Relaxed structures: TaMoS2Se2

One point defect at a time was put into TaMoS2Se2: S vacancy (next to 1 Mo and 2 Ta); Se-on-S antisite (next to 1 Mo and 2 Ta); Ta-on-Mo antisite. The perfect cell has 24 atoms. Its lattice was held, and the atoms relaxed.

A neutral S vacancy (next to 1 Mo and 2 Ta) in TaMoS2Se2 (Pmc21), 24-atom cell, relaxed in r2SCAN+D3(BJ):
23
Lattice="-3.3206 5.7465 0 -3.3206 -5.7465 0 3.3206 0 12.677" pbc="T T T"
Se -4.977 0.857 1.483
Se -1.664 0.857 1.483
S -3.321 -2.047 1.67
S -3.321 3.703 1.664
Mo -3.321 -3.948 3.153
Ta -4.987 -1.104 3.169
Ta -1.654 -1.104 3.169
Mo -3.321 1.813 3.155
S -1.657 -4.894 4.64
S -1.664 0.852 4.64
Se -3.321 -2.07 4.88
Se 0 -2.061 4.891
Se -1.682 -0.867 7.833
Se -1.638 4.88 7.833
S -3.321 2.053 8.047
Mo 0 -1.759 9.512
Ta -1.557 1.154 9.506
Ta 1.557 1.154 9.506
Mo 0 3.831 9.47
S -1.708 -0.834 10.962
S 1.708 -0.834 10.962
Se 0 -3.717 11.187
Se 0 2.059 11.307

A neutral S vacancy (next to 1 Mo and 2 Ta) in TaMoS2Se2 (Pmc21), 24-atom cell, relaxed in rVV10:
23
Lattice="-3.367 5.8235 0 -3.367 -5.8235 0 3.367 0 12.7856" pbc="T T T"
Se -5.048 0.842 1.473
Se -1.686 0.842 1.473
S -3.367 -2.099 1.678
S -3.367 3.728 1.678
Mo -3.367 -4.028 3.182
Ta -5.053 -1.139 3.199
Ta -1.681 -1.139 3.199
Mo -3.367 1.804 3.185
S -1.681 -4.986 4.692
S -1.686 0.837 4.692
Se -3.367 -2.124 4.947
Se 0 -2.115 4.953
Se -1.705 -0.852 7.873
Se -1.662 4.971 7.873
S -3.367 2.104 8.11
Mo 0 3.914 9.549
Mo 0 -1.754 9.591
Ta -1.575 1.196 9.582
Ta 1.575 1.196 9.582
S -1.729 -0.816 11.06
S 1.729 -0.816 11.06
Se 0 -3.736 11.301
Se 0 2.114 11.424

A neutral Se-on-S antisite (next to 1 Mo and 2 Ta) in TaMoS2Se2 (Pmc21), 24-atom cell, relaxed in r2SCAN+D3(BJ):
24
Lattice="-3.3206 5.7465 0 -3.3206 -5.7465 0 3.3206 0 12.677" pbc="T T T"
Se -4.975 0.925 1.482
Se -1.667 0.925 1.482
S -3.321 3.762 1.649
S -3.321 -1.983 1.671
Mo -3.321 -3.887 3.158
Ta -4.996 -1.037 3.164
Ta -1.645 -1.037 3.164
Mo -3.321 1.879 3.157
S -1.655 -4.831 4.641
S -1.665 0.916 4.641
Se -3.321 -1.992 4.864
Se 0 -1.996 4.886
Se -1.641 -0.923 7.845
Se -1.679 4.823 7.845
Se 0 1.985 7.891
S -3.321 1.979 7.984
Mo 0 -1.906 9.519
Ta -1.728 1.026 9.536
Ta 1.728 1.026 9.536
Mo 0 3.94 9.523
S -1.637 -0.921 11.013
S 1.637 -0.921 11.013
Se 0 2.002 11.181
Se 0 -3.752 11.281

A neutral Se-on-S antisite (next to 1 Mo and 2 Ta) in TaMoS2Se2 (Pmc21), 24-atom cell, relaxed in rVV10:
24
Lattice="-3.367 5.8235 0 -3.367 -5.8235 0 3.367 0 12.7856" pbc="T T T"
Se -5.047 0.928 1.467
Se -1.687 0.928 1.467
S -3.367 -2.02 1.671
S -3.367 3.801 1.662
Mo -3.367 -3.95 3.184
Ta -5.058 -1.052 3.189
Ta -1.676 -1.052 3.189
Mo -3.367 1.879 3.183
S -1.682 -4.906 4.693
S -1.685 0.917 4.693
Se -3.367 -2.029 4.926
Se 0 -2.036 4.938
Se -1.67 -0.924 7.884
Se 0 2.019 7.94
Se -1.697 4.899 7.884
S -3.367 2.02 8.064
Mo 0 -1.898 9.603
Ta -1.74 1.032 9.621
Ta 1.74 1.032 9.621
Mo 0 4.005 9.605
S -1.666 -0.924 11.127
S 1.666 -0.924 11.127
Se 0 2.039 11.299
Se 0 -3.784 11.385

A neutral Ta-on-Mo antisite in TaMoS2Se2 (Pmc21), 24-atom cell, relaxed in r2SCAN+D3(BJ):
24
Lattice="-3.3206 5.7465 0 -3.3206 -5.7465 0 3.3206 0 12.677" pbc="T T T"
Se -4.972 0.88 1.468
Se -1.669 0.88 1.468
S -3.321 -1.998 1.64
S -3.321 3.738 1.687
Ta -3.321 -3.898 3.172
Ta -4.956 -1.051 3.177
Ta -1.685 -1.051 3.177
Mo -3.321 1.819 3.166
S -1.652 -4.872 4.673
S -1.669 0.874 4.673
Se -3.321 -2.007 4.916
Se 0 -2.025 4.874
Se -1.659 -0.896 7.82
Se -1.662 4.851 7.82
S -3.321 2.011 8
S 0 2.011 8.005
Mo 0 -1.842 9.494
Ta -1.663 1.067 9.505
Ta 1.663 1.067 9.505
Mo 0 3.909 9.495
S -1.659 -0.888 10.978
S 1.659 -0.888 10.978
Se 0 -3.721 11.217
Se 0 2.028 11.215

A neutral Ta-on-Mo antisite in TaMoS2Se2 (Pmc21), 24-atom cell, relaxed in rVV10:
24
Lattice="-3.367 5.8235 0 -3.367 -5.8235 0 3.367 0 12.7856" pbc="T T T"
Se -5.037 0.877 1.455
Se -1.696 0.877 1.455
S -3.367 -2.042 1.659
S -3.367 3.769 1.683
Ta -3.367 -3.984 3.203
Ta -5.042 -1.077 3.202
Ta -1.692 -1.077 3.202
Mo -3.367 1.832 3.192
S -1.67 -4.953 4.724
S -1.697 0.871 4.724
Se 0 -2.072 4.943
Se -3.367 -2.05 4.967
Se -1.683 -0.892 7.862
Se -1.684 4.932 7.862
S -3.367 2.055 8.064
S 0 2.055 8.067
Mo 0 -1.842 9.577
Ta -1.685 1.089 9.587
Ta 1.685 1.089 9.587
Mo 0 3.983 9.577
S -1.683 -0.883 11.087
S 1.683 -0.883 11.087
Se 0 -3.751 11.331
Se 0 2.074 11.33
